Relaxed structures: TiS2

Biaxial strain was applied to TiS2 in the (0001) plane. Positive strain is tensile. The atoms and the rest of the lattice relaxed, so that the only stress is the imposed one.

TiS2 (P-3m1), -1.5% biaxial strain in the (0001) plane, relaxed in PBE+D3(BJ) (VASP):
{"group": "P-3m1", "cell": {"a": 3.307, "c": 5.545}, "sites": [["S", "2d", "1/3", "2/3", 0.7385], ["Ti", "1a", 0, 0, 0]]}

TiS2 (P-3m1), +1.5% biaxial strain in the (0001) plane, relaxed in PBE+D3(BJ) (VASP):
{"group": "P-3m1", "cell": {"a": 3.407, "c": 5.479}, "sites": [["S", "2d", "1/3", "2/3", 0.2571], ["Ti", "1a", 0, 0, 0]]}
